Relaxed structures: HfPd3Te7Se

In HfPd3Te7Se, one Pd atom in 9 (site 3 of 3) was replaced by Ni, Pt or Pb. All runs used one cell of 36 atoms, in which the atoms and the lattice relaxed.

Ni substituting for Pd (site 3 of 3) in HfPd3Te7Se (P3m1), 1 in 9, relaxed in r2SCAN+rVV10:
{"group": "P31m", "cell": {"a": 6.879, "c": 22.495}, "sites": [["Hf", "1a", 0, 0, 0.4994], ["Hf", "2b", "1/3", "2/3", 0.4992], ["Ni", "1a", 0, 0, 0.7739], ["Pd", "1a", 0, 0, 0.0052], ["Pd", "1a", 0, 0, 0.224], ["Pd", "2b", "1/3", "2/3", 0.0058], ["Pd", "2b", "1/3", "2/3", 0.2239], ["Pd", "2b", "1/3", "2/3", 0.7731], ["Se", "3c", 0, 0.3329, 0.0607], ["Te", "3c", 0, 0.3213, 0.8333], ["Te", "3c", 0, 0.3336, 0.2853], ["Te", "3c", 0, 0.3337, 0.5769], ["Te", "3c", 0, 0.6655, 0.9442], ["Te", "3c", 0, 0.6668, 0.1618], ["Te", "3c", 0, 0.6668, 0.4217], ["Te", "3c", 0, 0.6815, 0.714]]}

Ni substituting for Pd (site 3 of 3) in HfPd3Te7Se (P3m1), 1 in 9, relaxed in rVV10:
{"group": "P31m", "cell": {"a": 7.006, "c": 22.726}, "sites": [["Hf", "1a", 0, 0, 0.5006], ["Hf", "2b", "1/3", "2/3", 0.5008], ["Ni", "1a", 0, 0, 0.23], ["Pd", "1a", 0, 0, 0.7725], ["Pd", "1a", 0, 0, 0.9945], ["Pd", "2b", "1/3", "2/3", 0.2306], ["Pd", "2b", "1/3", "2/3", 0.7726], ["Pd", "2b", "1/3", "2/3", 0.994], ["Se", "3c", 0, 0.6671, 0.9382], ["Te", "3c", 0, 0.3189, 0.2901], ["Te", "3c", 0, 0.3331, 0.8359], ["Te", "3c", 0, 0.3332, 0.5783], ["Te", "3c", 0, 0.3343, 0.0564], ["Te", "3c", 0, 0.6664, 0.4232], ["Te", "3c", 0, 0.6664, 0.7106], ["Te", "3c", 0, 0.679, 0.1695]]}

Pt substituting for Pd (site 3 of 3) in HfPd3Te7Se (P3m1), 1 in 9, relaxed in r2SCAN+rVV10:
{"group": "P31m", "cell": {"a": 6.909, "c": 22.501}, "sites": [["Hf", "1a", 0, 0, 0.4978], ["Hf", "2b", "1/3", "2/3", 0.498], ["Pd", "1a", 0, 0, 0.0067], ["Pd", "1a", 0, 0, 0.2239], ["Pd", "2b", "1/3", "2/3", 0.0064], ["Pd", "2b", "1/3", "2/3", 0.2241], ["Pd", "2b", "1/3", "2/3", 0.7734], ["Pt", "1a", 0, 0, 0.7742], ["Se", "3c", 0, 0.3331, 0.0614], ["Te", "3c", 0, 0.3326, 0.8357], ["Te", "3c", 0, 0.3331, 0.5751], ["Te", "3c", 0, 0.3332, 0.2848], ["Te", "3c", 0, 0.6664, 0.4207], ["Te", "3c", 0, 0.6666, 0.1623], ["Te", "3c", 0, 0.668, 0.9459], ["Te", "3c", 0, 0.6682, 0.712]]}

Pt substituting for Pd (site 3 of 3) in HfPd3Te7Se (P3m1), 1 in 9, relaxed in rVV10:
{"group": "P31m", "cell": {"a": 7.037, "c": 22.728}, "sites": [["Hf", "1a", 0, 0, 0.4979], ["Hf", "2b", "1/3", "2/3", 0.4981], ["Pd", "1a", 0, 0, 0.007], ["Pd", "1a", 0, 0, 0.2275], ["Pd", "2b", "1/3", "2/3", 0.0067], ["Pd", "2b", "1/3", "2/3", 0.2277], ["Pd", "2b", "1/3", "2/3", 0.7694], ["Pt", "1a", 0, 0, 0.7699], ["Se", "3c", 0, 0.3332, 0.0626], ["Te", "3c", 0, 0.3325, 0.8326], ["Te", "3c", 0, 0.3331, 0.5752], ["Te", "3c", 0, 0.3332, 0.289], ["Te", "3c", 0, 0.6664, 0.4208], ["Te", "3c", 0, 0.6667, 0.1647], ["Te", "3c", 0, 0.6677, 0.7074], ["Te", "3c", 0, 0.668, 0.9455]]}

Pb substituting for Pd (site 3 of 3) in HfPd3Te7Se (P3m1), 1 in 9, relaxed in r2SCAN+rVV10:
{"group": "P31m", "cell": {"a": 6.931, "c": 23.061}, "sites": [["Hf", "1a", 0, 0, 0.4892], ["Hf", "2b", "1/3", "2/3", 0.49], ["Pb", "1a", 0, 0, 0.7666], ["Pd", "1a", 0, 0, 0.0125], ["Pd", "1a", 0, 0, 0.2226], ["Pd", "2b", "1/3", "2/3", 0.0108], ["Pd", "2b", "1/3", "2/3", 0.2229], ["Pd", "2b", "1/3", "2/3", 0.7824], ["Se", "3c", 0, 0.3329, 0.0639], ["Te", "3c", 0, 0.3317, 0.5646], ["Te", "3c", 0, 0.3329, 0.2816], ["Te", "3c", 0, 0.3546, 0.8488], ["Te", "3c", 0, 0.6065, 0.7109], ["Te", "3c", 0, 0.6657, 0.4144], ["Te", "3c", 0, 0.6671, 0.1631], ["Te", "3c", 0, 0.6708, 0.9518]]}

Pb substituting for Pd (site 3 of 3) in HfPd3Te7Se (P3m1), 1 in 9, relaxed in rVV10:
{"group": "P31m", "cell": {"a": 7.059, "c": 23.223}, "sites": [["Hf", "1a", 0, 0, 0.4897], ["Hf", "2b", "1/3", "2/3", 0.4902], ["Pb", "1a", 0, 0, 0.7624], ["Pd", "1a", 0, 0, 0.0129], ["Pd", "1a", 0, 0, 0.2266], ["Pd", "2b", "1/3", "2/3", 0.0113], ["Pd", "2b", "1/3", "2/3", 0.227], ["Pd", "2b", "1/3", "2/3", 0.7778], ["Se", "3c", 0, 0.3331, 0.0654], ["Te", "3c", 0, 0.3318, 0.5648], ["Te", "3c", 0, 0.3327, 0.2864], ["Te", "3c", 0, 0.3572, 0.8456], ["Te", "3c", 0, 0.6074, 0.7052], ["Te", "3c", 0, 0.6659, 0.4143], ["Te", "3c", 0, 0.6668, 0.1657], ["Te", "3c", 0, 0.6705, 0.9512]]}
